Relaxed structures: Na3MoCl6

In Na3MoCl6, one Mo atom in 4 was replaced by V, Cr or Nb. All runs used one cell of 40 atoms, in which the atoms and the lattice relaxed.

Na3MoCl6 (P-31c), spin-polarized, relaxed in BEEF-vdW (VASP):
{"group": "P-31c", "cell": {"a": 6.92, "c": 12.464}, "sites": [["Cl", "12i", 0.0487, 0.3708, 0.6322], ["Mo", "2d", "1/3", "2/3", 0.75], ["Na", "2a", 0, 0, 0.25], ["Na", "4f", "1/3", "2/3", 0.0379]]}

Na3MoCl6 (P-31c), spin-polarized, relaxed in HSE06 (our DFT code):
{"group": "P-31c", "cell": {"a": 6.911, "c": 12.357}, "sites": [["Cl", "12i", 0.0521, 0.3744, 0.1327], ["Mo", "2c", "1/3", "2/3", 0.25], ["Na", "2a", 0, 0, 0.25], ["Na", "4f", "1/3", "2/3", 0.5396]]}

V substituting for Mo in Na3MoCl6 (P-31c), 1 in 4, spin-polarized, relaxed in r2SCAN (our DFT code):
{"group": "P312", "cell": {"a": 6.838, "c": 24.474}, "sites": [["Cl", "6l", 0.0487, 0.37, 0.4405], ["Cl", "6l", 0.0538, 0.3767, 0.9426], ["Cl", "6l", 0.3702, 0.0492, 0.1894], ["Cl", "6l", 0.3703, 0.0487, 0.6916], ["Mo", "1d", "1/3", "2/3", 0.5], ["Mo", "2i", "2/3", "1/3", 0.2487], ["Na", "1a", 0, 0, 0], ["Na", "1b", 0, 0, 0.5], ["Na", "2g", 0, 0, 0.2488], ["Na", "2h", "1/3", "2/3", 0.1422], ["Na", "2h", "1/3", "2/3", 0.3555], ["Na", "2i", "2/3", "1/3", 0.1035], ["Na", "2i", "2/3", "1/3", 0.3933], ["V", "1c", "1/3", "2/3", 0]]}

V substituting for Mo in Na3MoCl6 (P-31c), 1 in 4, spin-polarized, relaxed in PBEsol (our DFT code):
{"group": "P312", "cell": {"a": 6.845, "c": 24.232}, "sites": [["Cl", "6l", 0.0526, 0.3736, 0.4408], ["Cl", "6l", 0.0569, 0.3797, 0.9427], ["Cl", "6l", 0.3736, 0.0529, 0.6917], ["Cl", "6l", 0.3741, 0.0528, 0.1899], ["Mo", "1d", "1/3", "2/3", 0.5], ["Mo", "2i", "2/3", "1/3", 0.2489], ["Na", "1a", 0, 0, 0], ["Na", "1b", 0, 0, 0.5], ["Na", "2g", 0, 0, 0.2487], ["Na", "2h", "1/3", "2/3", 0.143], ["Na", "2h", "1/3", "2/3", 0.3543], ["Na", "2i", "2/3", "1/3", 0.102], ["Na", "2i", "2/3", "1/3", 0.3946], ["V", "1c", "1/3", "2/3", 0]]}

V substituting for Mo in Na3MoCl6 (P-31c), 1 in 4, spin-polarized, relaxed in BEEF-vdW (VASP):
{"group": "P312", "cell": {"a": 6.909, "c": 24.853}, "sites": [["Cl", "6l", 0.0485, 0.3708, 0.4409], ["Cl", "6l", 0.0533, 0.3766, 0.9429], ["Cl", "6l", 0.3701, 0.0487, 0.6921], ["Cl", "6l", 0.3714, 0.0487, 0.1896], ["Mo", "1d", "1/3", "2/3", 0.5], ["Mo", "2i", "2/3", "1/3", 0.2488], ["Na", "1a", 0, 0, 0], ["Na", "1b", 0, 0, 0.5], ["Na", "2g", 0, 0, 0.2474], ["Na", "2h", "1/3", "2/3", 0.1418], ["Na", "2h", "1/3", "2/3", 0.3553], ["Na", "2i", "2/3", "1/3", 0.1034], ["Na", "2i", "2/3", "1/3", 0.393], ["V", "1c", "1/3", "2/3", 0]]}

V substituting for Mo in Na3MoCl6 (P-31c), 1 in 4, spin-polarized, relaxed in r2SCAN+rVV10 (our DFT code):
{"group": "P312", "cell": {"a": 6.774, "c": 24.24}, "sites": [["Cl", "6l", 0.047, 0.3673, 0.44], ["Cl", "6l", 0.0523, 0.3741, 0.9421], ["Cl", "6l", 0.3673, 0.0478, 0.1888], ["Cl", "6l", 0.3676, 0.047, 0.6912], ["Mo", "1d", "1/3", "2/3", 0.5], ["Mo", "2i", "2/3", "1/3", 0.2487], ["Na", "1a", 0, 0, 0], ["Na", "1b", 0, 0, 0.5], ["Na", "2g", 0, 0, 0.2488], ["Na", "2h", "1/3", "2/3", 0.1423], ["Na", "2h", "1/3", "2/3", 0.3556], ["Na", "2i", "2/3", "1/3", 0.1035], ["Na", "2i", "2/3", "1/3", 0.3932], ["V", "1c", "1/3", "2/3", 0]]}

Cr substituting for Mo in Na3MoCl6 (P-31c), 1 in 4, spin-polarized, relaxed in r2SCAN (our DFT code):
{"group": "P312", "cell": {"a": 6.835, "c": 24.441}, "sites": [["Cl", "6l", 0.0485, 0.37, 0.4404], ["Cl", "6l", 0.0569, 0.3807, 0.9433], ["Cl", "6l", 0.3691, 0.0505, 0.1885], ["Cl", "6l", 0.3708, 0.0478, 0.6922], ["Cr", "1c", "1/3", "2/3", 0], ["Mo", "1d", "1/3", "2/3", 0.5], ["Mo", "2i", "2/3", "1/3", 0.2481], ["Na", "1a", 0, 0, 0], ["Na", "1b", 0, 0, 0.5], ["Na", "2g", 0, 0, 0.2487], ["Na", "2h", "1/3", "2/3", 0.1427], ["Na", "2h", "1/3", "2/3", 0.3555], ["Na", "2i", "2/3", "1/3", 0.1027], ["Na", "2i", "2/3", "1/3", 0.3928]]}

Cr substituting for Mo in Na3MoCl6 (P-31c), 1 in 4, spin-polarized, relaxed in PBEsol (our DFT code):
{"group": "P312", "cell": {"a": 6.842, "c": 24.201}, "sites": [["Cl", "6l", 0.0523, 0.3735, 0.4407], ["Cl", "6l", 0.0604, 0.3839, 0.9435], ["Cl", "6l", 0.3727, 0.0543, 0.1888], ["Cl", "6l", 0.3742, 0.0516, 0.6924], ["Cr", "1c", "1/3", "2/3", 0], ["Mo", "1d", "1/3", "2/3", 0.5], ["Mo", "2i", "2/3", "1/3", 0.2481], ["Na", "1a", 0, 0, 0], ["Na", "1b", 0, 0, 0.5], ["Na", "2g", 0, 0, 0.2487], ["Na", "2h", "1/3", "2/3", 0.1438], ["Na", "2h", "1/3", "2/3", 0.3543], ["Na", "2i", "2/3", "1/3", 0.1014], ["Na", "2i", "2/3", "1/3", 0.394]]}

Cr substituting for Mo in Na3MoCl6 (P-31c), 1 in 4, spin-polarized, relaxed in BEEF-vdW (VASP):
{"group": "P312", "cell": {"a": 6.906, "c": 24.818}, "sites": [["Cl", "6l", 0.0483, 0.3706, 0.4407], ["Cl", "6l", 0.0564, 0.3803, 0.9436], ["Cl", "6l", 0.3704, 0.0497, 0.1887], ["Cl", "6l", 0.3705, 0.048, 0.6927], ["Cr", "1c", "1/3", "2/3", 0], ["Mo", "1d", "1/3", "2/3", 0.5], ["Mo", "2i", "2/3", "1/3", 0.2481], ["Na", "1a", 0, 0, 0], ["Na", "1b", 0, 0, 0.5], ["Na", "2g", 0, 0, 0.2473], ["Na", "2h", "1/3", "2/3", 0.1424], ["Na", "2h", "1/3", "2/3", 0.3555], ["Na", "2i", "2/3", "1/3", 0.1027], ["Na", "2i", "2/3", "1/3", 0.3928]]}

Cr substituting for Mo in Na3MoCl6 (P-31c), 1 in 4, spin-polarized, relaxed in r2SCAN+rVV10 (our DFT code):
{"group": "P312", "cell": {"a": 6.772, "c": 24.208}, "sites": [["Cl", "6l", 0.0468, 0.3672, 0.4399], ["Cl", "6l", 0.0554, 0.3781, 0.9429], ["Cl", "6l", 0.3662, 0.0492, 0.1879], ["Cl", "6l", 0.3681, 0.046, 0.6918], ["Cr", "1c", "1/3", "2/3", 0], ["Mo", "1d", "1/3", "2/3", 0.5], ["Mo", "2i", "2/3", "1/3", 0.248], ["Na", "1a", 0, 0, 0], ["Na", "1b", 0, 0, 0.5], ["Na", "2g", 0, 0, 0.2488], ["Na", "2h", "1/3", "2/3", 0.1428], ["Na", "2h", "1/3", "2/3", 0.3556], ["Na", "2i", "2/3", "1/3", 0.1025], ["Na", "2i", "2/3", "1/3", 0.3927]]}

Cr substituting for Mo in Na3MoCl6 (P-31c), 1 in 4, spin-polarized, relaxed in HSE06 (our DFT code):
{"group": "P312", "cell": {"a": 6.897, "c": 24.612}, "sites": [["Cl", "6l", 0.0517, 0.3741, 0.441], ["Cl", "6l", 0.0596, 0.3841, 0.9438], ["Cl", "6l", 0.3734, 0.0532, 0.1893], ["Cl", "6l", 0.3746, 0.0511, 0.6927], ["Cr", "1c", "1/3", "2/3", 0], ["Mo", "1d", "1/3", "2/3", 0.5], ["Mo", "2i", "2/3", "1/3", 0.2483], ["Na", "1a", 0, 0, 0], ["Na", "1b", 0, 0, 0.5], ["Na", "2g", 0, 0, 0.2487], ["Na", "2h", "1/3", "2/3", 0.1435], ["Na", "2h", "1/3", "2/3", 0.3546], ["Na", "2i", "2/3", "1/3", 0.1021], ["Na", "2i", "2/3", "1/3", 0.3938]]}

Nb substituting for Mo in Na3MoCl6 (P-31c), 1 in 4, spin-polarized, relaxed in r2SCAN (our DFT code):
{"group": "P312", "cell": {"a": 6.855, "c": 24.591}, "sites": [["Cl", "6l", 0.0449, 0.3655, 0.94], ["Cl", "6l", 0.0491, 0.3705, 0.4408], ["Cl", "6l", 0.3701, 0.0496, 0.6902], ["Cl", "6l", 0.3711, 0.0478, 0.1916], ["Mo", "1d", "1/3", "2/3", 0.5], ["Mo", "2i", "2/3", "1/3", 0.2507], ["Na", "1a", 0, 0, 0], ["Na", "1b", 0, 0, 0.5], ["Na", "2g", 0, 0, 0.2504], ["Na", "2h", "1/3", "2/3", 0.1439], ["Na", "2h", "1/3", "2/3", 0.3561], ["Na", "2i", "2/3", "1/3", 0.1076], ["Na", "2i", "2/3", "1/3", 0.3943], ["Nb", "1c", "1/3", "2/3", 0]]}

Nb substituting for Mo in Na3MoCl6 (P-31c), 1 in 4, spin-polarized, relaxed in PBEsol (our DFT code):
{"group": "P312", "cell": {"a": 6.862, "c": 24.341}, "sites": [["Cl", "6l", 0.0486, 0.3686, 0.9402], ["Cl", "6l", 0.053, 0.374, 0.4411], ["Cl", "6l", 0.3734, 0.0535, 0.6904], ["Cl", "6l", 0.3747, 0.0516, 0.1919], ["Mo", "1d", "1/3", "2/3", 0.5], ["Mo", "2i", "2/3", "1/3", 0.2508], ["Na", "1a", 0, 0, 0], ["Na", "1b", 0, 0, 0.5], ["Na", "2g", 0, 0, 0.2503], ["Na", "2h", "1/3", "2/3", 0.145], ["Na", "2h", "1/3", "2/3", 0.355], ["Na", "2i", "2/3", "1/3", 0.1065], ["Na", "2i", "2/3", "1/3", 0.3956], ["Nb", "1c", "1/3", "2/3", 0]]}

Nb substituting for Mo in Na3MoCl6 (P-31c), 1 in 4, spin-polarized, relaxed in r2SCAN+rVV10 (our DFT code):
{"group": "P312", "cell": {"a": 6.788, "c": 24.353}, "sites": [["Cl", "6l", 0.0433, 0.3626, 0.9396], ["Cl", "6l", 0.0476, 0.3677, 0.4403], ["Cl", "6l", 0.3671, 0.0481, 0.6897], ["Cl", "6l", 0.3684, 0.046, 0.1911], ["Mo", "1d", "1/3", "2/3", 0.5], ["Mo", "2i", "2/3", "1/3", 0.2507], ["Na", "1a", 0, 0, 0], ["Na", "1b", 0, 0, 0.5], ["Na", "2g", 0, 0, 0.2502], ["Na", "2h", "1/3", "2/3", 0.1437], ["Na", "2h", "1/3", "2/3", 0.3561], ["Na", "2i", "2/3", "1/3", 0.1076], ["Na", "2i", "2/3", "1/3", 0.3944], ["Nb", "1c", "1/3", "2/3", 0]]}
